Trigonal Cs4PtPd from first principles

This crystal was derived from K4PtPd (R-3m; itself made from K2Pt by substitution) by replacing K by Cs.

The DFT code relaxed the cell in PBEsol, with the DFT code's soft PAW datasets, plane waves to 420 eV, Gaussian smearing of 0.02 eV. That geometry also served for the hybrid PBEsol0. A copy was also relaxed with the machine-learned potential PET-OMat-S and r2SCAN.

Computing times, on virtual CPUs of a shared Intel Xeon (Granite Rapids) server
Method | k-points | One run
PBEsol | 6×6×6 | 77 s on 1 CPU
r2SCAN | 6×6×6 | 43 s on 1 CPU
PBEsol0 | 3×3×3 | 3.4 min on 1 CPU
PET-OMat-S | n/a | under 1 s on 1 CPU
One run is the wall time to compute the 6-atom cell from scratch, at fixed geometry with those k-points, plus any analysis of its bands, orbitals and charges, which differs between methods.

Spin-orbit coupling is left out of the properties listed below, though the crystal holds Pt. In PBEsol, the conduction edge lies off the points of symmetry and was only roughly located, which at times puts the electron mass 10% or more off.

data_Cs4PtPd
_symmetry_space_group_name_H-M 'R-3m'
_symmetry_Int_Tables_number 166
_cell_length_a 5.686
_cell_length_b 5.686
_cell_length_c 27.934
_cell_angle_alpha 90
_cell_angle_beta 90
_cell_angle_gamma 120
loop_
_atom_site_label
_atom_site_fract_x
_atom_site_fract_y
_atom_site_fract_z
Cs1 0 0 0.1229
Cs2 0 0 0.373
Pd1 0 0 0.5
Pt1 0 0 0

Property | Method and value
Band gap (eV) | PBEsol gives 0.76, PBEsol0 gives 1.63, r2SCAN gives 0.96
Formation energy (eV/atom) | PBEsol gives 0.079, PET-OMat-S gives 0.002, r2SCAN gives −0.030
Volume per atom (Å³) | PBEsol gives 43.45, PET-OMat-S gives 48.69, r2SCAN gives 46.84
Bulk modulus (GPa) | PBEsol gives 12, PET-OMat-S gives 8
Harmonic-mean electron mass (m_e) | PBEsol gives 0.516, r2SCAN gives 0.541
Shear modulus (GPa) | PBEsol gives 5, PET-OMat-S gives 3
Debye temperature from elasticity (K) | PBEsol gives 93, PET-OMat-S gives 68

In PBEsol the gap is indirect.

At 0 K, PBEsol finds no imaginary vibration at the zone centre. In PBEsol it is unstable against its elements.